Trigonal Mo2PS2 from first principles

Mo2PS2 was modelled from Mo2PTe2 (R-3m; itself made from Ti2Te2P by substitution) by replacing Te by S.

Method
PBE+D3(BJ): plane-wave DFT (VASP), gave the structure
r2SCAN+rVV10: meta-GGA DFT (VASP), relaxed for itself

Computing times, on virtual CPUs of a shared server
Method | k-points | One run
PBE+D3(BJ) (VASP) | 12×12×12 | 1.8 min on 2 CPUs
r2SCAN+rVV10 (VASP) | 12×12×12 | 2 min on 8 CPUs
One run is the wall time to compute the 5-atom cell from scratch, at fixed geometry with those k-points, plus any analysis of its bands, orbitals and charges, which differs between methods.

The cell's proportions changed by 26% as it relaxed. A machine-learned potential finds that this structure, once disturbed, distorts and gains at least 29 meV per atom. The density of states is a broadened average over interpolated bands, and can be 20% or more from the value at the Fermi level itself. The formation energy's elemental references include orthorhombic P and the S8 molecule.

Structure
The crystal is trigonal (R-3m). Its primitive cell in extended XYZ format, in Å:
5
Lattice="1.5599 2.7018 0 -1.5599 2.7018 0 0 -1.8012 9.3584" pbc="T T T"
P 0 0 0
Mo 0 1.801 7.56
Mo 0 1.801 1.799
S 0 0 6.026
S 0 3.602 3.333

Properties
Formation energy (eV/atom): PBE+D3(BJ) gives −0.550
Volume per atom (Å³): PBE+D3(BJ) gives 15.78, r2SCAN+rVV10 gives 16.58
Density of states at E_F (states/eV per atom): PBE+D3(BJ) gives 0.64, r2SCAN+rVV10 gives 0.53

It has no band gap in PBE+D3(BJ), and the states at the Fermi level are mainly Mo d.